Relaxed structures: Mg3CdF8

A uniaxial stress strained Mg3CdF8 along [100]. Positive strain is tensile. Indices refer to the conventional cell of the ordered crystal (Cmmm). On the tetragonal axes of the simpler crystal in which Mg and Cd aren't told apart, [100] is of the type <110>. The atoms and the rest of the lattice relaxed, so that the only stress is the imposed one.

Mg3CdF8 (Cmmm), +1.5% uniaxial strain along [100], relaxed in PBEsol (Quantum ESPRESSO):
{"group": "Cmmm", "cell": {"a": 6.782, "b": 6.797, "c": 6.32}, "sites": [["Cd", "2d", 0, 0, 0.5], ["F", "4g", 0.1976, 0.5, 0], ["F", "4h", 0.1777, 0.5, 0.5], ["F", "8n", 0, 0.2056, 0.226], ["Mg", "2a", 0, 0, 0], ["Mg", "4l", 0, 0.5, 0.2409]]}

Mg3CdF8 (Cmmm), +3% uniaxial strain along [100], relaxed in PBEsol (Quantum ESPRESSO):
{"group": "Cmmm", "cell": {"a": 6.784, "b": 6.897, "c": 6.284}, "sites": [["Cd", "2d", 0, 0, 0.5], ["F", "4g", 0.1976, 0.5, 0], ["F", "4h", 0.1779, 0.5, 0.5], ["F", "8n", 0, 0.2059, 0.2262], ["Mg", "2a", 0, 0, 0], ["Mg", "4l", 0, 0.5, 0.2412]]}

Mg3CdF8 (Cmmm), +4.5% uniaxial strain along [100], relaxed in PBEsol (Quantum ESPRESSO):
{"group": "Cmmm", "cell": {"a": 6.786, "b": 6.998, "c": 6.251}, "sites": [["Cd", "2d", 0, 0, 0.5], ["F", "4g", 0.1975, 0.5, 0], ["F", "4h", 0.1779, 0.5, 0.5], ["F", "8n", 0, 0.2058, 0.2264], ["Mg", "2a", 0, 0, 0], ["Mg", "4l", 0, 0.5, 0.2414]]}

Mg3CdF8 (Cmmm), +4.5% uniaxial strain along [100], other dimensions held, relaxed in PBEsol (Quantum ESPRESSO):
{"group": "Cmmm", "cell": {"a": 6.779, "b": 6.998, "c": 6.36}, "sites": [["Cd", "2d", 0, 0, 0.5], ["F", "4g", 0.1966, 0.5, 0], ["F", "4h", 0.1775, 0.5, 0.5], ["F", "8n", 0, 0.2047, 0.2267], ["Mg", "2a", 0, 0, 0], ["Mg", "4l", 0, 0.5, 0.2412]]}
